Relaxed structures: Ag3Cu3GaSb

In Ag3Cu3GaSb, every Cu atom was replaced by Pd or Au. Each began in the structure of Ag3Cu3GaSb, and the atoms and the lattice relaxed within its symmetry.

Ag3Cu3GaSb (R3m), unstable to distortion according to a learned potential, relaxed in PBEsol (SIESTA):
{"group": "R3m", "cell": {"a": 4.426, "c": 22.493}, "sites": [["Ag", "3a", 0, 0, 0.1283], ["Ag", "3a", 0, 0, 0.3839], ["Ag", "3a", 0, 0, 0.6152], ["Cu", "3a", 0, 0, 0.2439], ["Cu", "3a", 0, 0, 0.7591], ["Cu", "3a", 0, 0, 0.8716], ["Ga", "3a", 0, 0, 0.5017], ["Sb", "3a", 0, 0, 0.9964]]}

Ag3Pd3GaSb (R3m), unstable to distortion according to a learned potential, relaxed in PBEsol (SIESTA):
{"group": "R3m", "cell": {"a": 4.534, "c": 22.28}, "sites": [["Ag", "3a", 0, 0, 0.3791], ["Ag", "3a", 0, 0, 0.6166], ["Ag", "3a", 0, 0, 0.8712], ["Ga", "3a", 0, 0, 0.4956], ["Pd", "3a", 0, 0, 0.1314], ["Pd", "3a", 0, 0, 0.2519], ["Pd", "3a", 0, 0, 0.7485], ["Sb", "3a", 0, 0, 0.0056]]}

Ag3Au3GaSb (R3m), unstable to distortion according to a learned potential, relaxed in PBEsol (SIESTA):
{"group": "R3m", "cell": {"a": 4.664, "c": 23.1}, "sites": [["Ag", "3a", 0, 0, 0.3798], ["Ag", "3a", 0, 0, 0.6173], ["Ag", "3a", 0, 0, 0.8723], ["Au", "3a", 0, 0, 0.1305], ["Au", "3a", 0, 0, 0.2515], ["Au", "3a", 0, 0, 0.7499], ["Ga", "3a", 0, 0, 0.4981], ["Sb", "3a", 0, 0, 0.0007]]}

Ag3Au3GaSb (R3m), held on the lattice of Ag3Cu3GaSb, relaxed in PBE (VASP):
{"group": "R3m", "cell": {"a": 4.466, "c": 23.294}, "sites": [["Ag", "3a", 0, 0, 0.3783], ["Ag", "3a", 0, 0, 0.6189], ["Ag", "3a", 0, 0, 0.8718], ["Au", "3a", 0, 0, 0.1314], ["Au", "3a", 0, 0, 0.251], ["Au", "3a", 0, 0, 0.7506], ["Ga", "3a", 0, 0, 0.4978], ["Sb", "3a", 0, 0, 0.0001]]}

Ag3Au3GaSb (R3m), held on the lattice of Ag3Cu3GaSb, relaxed in PBEsol (SIESTA):
{"group": "R3m", "cell": {"a": 4.427, "c": 22.481}, "sites": [["Ag", "3a", 0, 0, 0.3792], ["Ag", "3a", 0, 0, 0.6187], ["Ag", "3a", 0, 0, 0.8715], ["Au", "3a", 0, 0, 0.1306], ["Au", "3a", 0, 0, 0.2513], ["Au", "3a", 0, 0, 0.7496], ["Ga", "3a", 0, 0, 0.4989], ["Sb", "3a", 0, 0, 0.0002]]}
